Relaxed structures: CuO

In CuO, one O atom in 16 was replaced by N or P. All runs used one cell of 32 atoms, in which the atoms and the lattice relaxed.

P substituting for O in CuO (P42/mmc), 1 in 16, relaxed in PBEsol (VASP):
{"group": "I-42m", "cell": {"a": 8.303, "c": 10.271}, "sites": [["Cu", "8i", 0.1219, 0.1219, 0.3733], ["Cu", "8i", 0.138, 0.138, 0.8609], ["Cu", "16j", 0.1205, 0.3723, 0.1216], ["O", "2b", 0, 0, 0.5], ["O", "4c", 0, 0.5, 0], ["O", "4d", 0, 0.5, 0.25], ["O", "4e", 0, 0, 0.2465], ["O", "8i", 0.2367, 0.2367, 0.2394], ["O", "8i", 0.2454, 0.2454, 0.4949], ["P", "2a", 0, 0, 0]]}
